Relaxed structures: SnSiO4

In SnSiO4, a fraction x of the Sn atoms was replaced by Ge. Every composition used one cell of 12 atoms with 2 of these sites, and the atoms and the lattice relaxed.

SnGeSi2O8 (P1), relaxed in PBE (GPAW):
12
Lattice="-0.0023 -5.1464 -0.0072 -6.5109 2.5701 -0.1956 -0.2055 2.5634 -6.5778" pbc="T T T"
Si -2.574 -1.4 -6.607
O -5.318 0.793 -5.613
O -1.987 -1.56 -5.078
Sn -0.257 -1.214 -4.256
O -0.139 0.707 -3.842
O -0.109 -2.004 -2.47
Ge -6.478 -1.187 -2.413
O -4.892 -1.609 -1.749
O -1.217 0.775 -1.123
O -2.855 -2.418 -0.282
Si -4.139 -1.399 -0.297
O -3.632 0.158 -0.186

SnGeSi2O8 (P1), relaxed in PBEsol (VASP):
12
Lattice="-0.0029 -5.0927 -0.0067 -6.4649 2.5425 -0.2122 -0.2228 2.5372 -6.4995" pbc="T T T"
Si -2.571 -1.391 -6.53
O -5.311 0.783 -5.579
O -2.011 -1.535 -5.004
Sn -0.28 -1.201 -4.202
O -0.157 0.712 -3.791
O -0.116 -1.985 -2.425
Ge -6.431 -1.173 -2.4
O -4.862 -1.58 -1.76
O -1.174 0.778 -1.085
O -2.847 -2.408 -0.303
Si -4.112 -1.392 -0.322
O -3.587 0.141 -0.204

GeSiO4 (C2), relaxed in PBE (GPAW):
{"group": "C2", "cell": {"a": 12.666, "b": 5.097, "c": 8.736, "beta": 133.14}, "sites": [["Ge", "4c", 0.1687, 0.7347, 0.9848], ["O", "4c", 0.0066, 0.8063, 0.2584], ["O", "4c", 0.1876, 0.8447, 0.1941], ["O", "4c", 0.2009, 0.391, 0.0043], ["O", "4c", 0.2222, 0.4588, 0.4354], ["Si", "4c", 0.1732, 0.7645, 0.361]]}

GeSiO4 (C2), relaxed in PBEsol (VASP):
{"group": "C2", "cell": {"a": 12.533, "b": 5.055, "c": 8.632, "beta": 132.95}, "sites": [["Ge", "4c", 0.1684, 0.7352, 0.9837], ["O", "4c", 0.0058, 0.8021, 0.2581], ["O", "4c", 0.1844, 0.8417, 0.1901], ["O", "4c", 0.2025, 0.3947, 0.0048], ["O", "4c", 0.224, 0.4616, 0.4384], ["Si", "4c", 0.1723, 0.7648, 0.3603]]}

GeSiO4 (C2), relaxed in r2SCAN (VASP):
{"group": "C2", "cell": {"a": 12.522, "b": 5.048, "c": 8.603, "beta": 132.77}, "sites": [["Ge", "4c", 0.1673, 0.7334, 0.9822], ["O", "4c", 0.007, 0.8016, 0.2615], ["O", "4c", 0.1818, 0.8423, 0.1887], ["O", "4c", 0.2012, 0.3903, 0.0043], ["O", "4c", 0.2249, 0.4655, 0.44], ["Si", "4c", 0.1722, 0.7669, 0.3614]]}
